Magnetic moments of Ca3NdMn4O12 (Pm)

The starting structure is Materials Project mp-1227759.

Method
VASP relaxed the atoms and the lattice in PBE+U, with PBE PAW potentials (O, Ca_pv, Mn_pv, Nd_3), a 520 eV cutoff, Gaussian smearing of 0.05 eV, U = 3.9 eV on Mn d and 4×3×4 k-points along the computed cell's own vectors. r2SCAN was run once at that geometry, with no U, from the same starting spins. The spins are collinear and spin–orbit coupling is left out, so no moment has an orbital part. An atom's moment is the part within a sphere round it, so the atoms' moments needn't add up to the cell's. In a test, such moments on V to Ni lay typically 0.2 to 0.4 μB from measured ordered moments. In a test, a search of spin orders like the one below ended with antiparallel spins for three in four known antiferromagnets, and with parallel ones for seven in eight ferromagnets.

Computing times, on virtual CPUs of a shared server
Method | k-points | Work | Runs | Total CPU time
PBE+U (VASP) | 4×3×4 | 1 cell of 20 atoms, relaxed | 10 | 2.4 h
r2SCAN (VASP) | 4×3×4 | 1 cell of 20 atoms, fixed geometry | 1 | 32 min
A total includes any relaxation, mostly from another method's geometry, and further runs for band edges, spin states, other properties or references, whose cells and meshes can differ.

The 4f electrons of Nd are frozen in the core, as in Nd³⁺, so no computed moment includes theirs. By Hund's rules the free ion has 3.27 μB, from spin and orbit together, and a crystal's field can lower that. In a metal, r2SCAN tends to overstate moments. The PBE+U formation energy is against the pure elements, each relaxed by the same method but with no U on Mn. It includes the fitted corrections of Wang et al. (2021) that the Materials Project uses: −0.687 eV for each O and −1.668 eV for each Mn. In a test on known compounds, such values lay typically 0.05 eV per atom from measured enthalpies, and over 0.18 in one case of ten. It doesn't show whether the crystal is stable against other compounds.

Results
Property | Method and value
Net spin moment of the 20-atom cell, without the 4f electrons of Nd | PBE+U gives 13.00 μB, r2SCAN gives 13.00 μB
Formation energy | PBE+U gives −2.643 eV/atom
Volume | PBE+U gives 11.18 Å³ per atom

In PBE+U the state given has parallel spins, and no gap or one of under 0.1 eV. Its spins started with sizes of 5 μB on Mn. The crystal was first relaxed from a start with parallel spins, and two other patterns of signs were then tried at that geometry. The first state is the one given. The nearest other had antiparallel spins that cancel, and lay 46 meV per atom of Mn above it. An order that wasn't tried may lie lower. The relaxation kept the symmetry of the atoms and their starting spins. Any distortions of under 0.02 Å were then averaged out.

Structure
The crystal is monoclinic (Pm). Its 20-atom cell in POSCAR format:
Ca3NdMn4O12
1.0
5.357 0 0.0111
0 7.6852 0
-0.0138 0 5.4313
O Ca Mn Nd
12 3 4 1
Direct
0.2133 0.2956 0.2136
0.2899 0.7127 0.7107
0.7915 0.7916 0.7907
0.7038 0.214 0.2949
0.7915 0.2084 0.7907
0.7038 0.786 0.2949
0.2133 0.7044 0.2136
0.2899 0.2873 0.7107
0.5751 0.5 0.0091
0.931 0.5 0.5178
0.4213 0 0.9832
0.0767 0 0.4746
0.0095 0.5 0.9556
0.5091 0 0.5447
0.99 0 0.0415
0.9992 0.2459 0.5
0.5004 0.7538 0.9984
0.9992 0.7541 0.5
0.5004 0.2462 0.9984
0.4911 0.5 0.457

Spin moments in μB, without the 4f electrons of Nd, in the same order of atoms:
PBE+U: −0.08 −0.07 −0.07 −0.07 −0.07 −0.07 −0.08 −0.07 −0.07 −0.06 −0.07 −0.07 0.01 0.01 0.01 3.40 3.40 3.40 3.40 0.02
r2SCAN: −0.01 0.00 0.01 0.00 0.01 0.00 −0.01 0.00 0.00 0.00 0.01 0.01 0.01 0.01 0.01 3.15 3.14 3.15 3.14 0.01